HfMoSi2 (Pmm2)

This crystal was modelled from TiMoSi2 (Pmm2; itself made from TiSi by substitution) by replacing Ti by Hf.

Method
r2SCAN: meta-GGA DFT (VASP), gave the structure
LDA: plane-wave DFT (VASP), relaxed for itself
SevenNet-l3i5: machine-learned potential, relaxed for itself

Computing times, on virtual CPUs of a shared server
Method | k-points | One run
r2SCAN (VASP) | 13×10×9 | not given
r2SCAN (GPAW) | 13×10×9 | 3.6 min on 8 CPUs
LDA (VASP) | 13×10×9 | not given
SCAN (VASP) | 13×10×9 | not given
SevenNet-l3i5 | n/a | under 1 s on 1 CPU
One run is the wall time to compute the 4-atom cell from scratch, at fixed geometry with those k-points, plus any analysis of its bands, orbitals and charges, which differs between methods.

A machine-learned potential finds that this structure, once disturbed, distorts and gains at least 16 meV per atom. The density of states is a broadened average over interpolated bands, and can be 20% or more from the value at the Fermi level itself. The Fermi velocity is from interpolated bands, which at times puts it 10 to 20% too low.

Properties
Property | r2SCAN | LDA | SevenNet-l3i5
Formation energy (eV/atom) | −0.309 | −0.403 | −0.457
Volume per atom (Å³) | 16.04 | 15.51 | 16.44
Bulk modulus (GPa) | n/a | 175 | 142
Density of states at E_F (states/eV per atom) | 0.42 | 0.43 | n/a
Shear modulus (GPa) | n/a | 76 | 62
Debye temperature from elasticity (K) | n/a | 390 | 357
Highest phonon at Γ (cm⁻¹) | n/a | 400 | 368
Mean Fermi velocity (10⁵ m/s) | 5.8 | 5.7 | n/a

It has no band gap in r2SCAN.

Stability
At 0 K, LDA finds no imaginary vibration at the zone centre, though SevenNet-l3i5 finds it unstable, with imaginary vibration in a supercell of 64 atoms (down to 47i cm⁻¹).

Structure
The crystal is orthorhombic (Pmm2). Its primitive cell in fractional coordinates:
a, b, c = 3.203, 4.072, 4.919 Å; α, β, γ = 90°, 90°, 90°
Si 0 0.5 0.5883
Si 0.5 0.5 0.1616
Hf 0 0 0.9731
Mo 0.5 0 0.48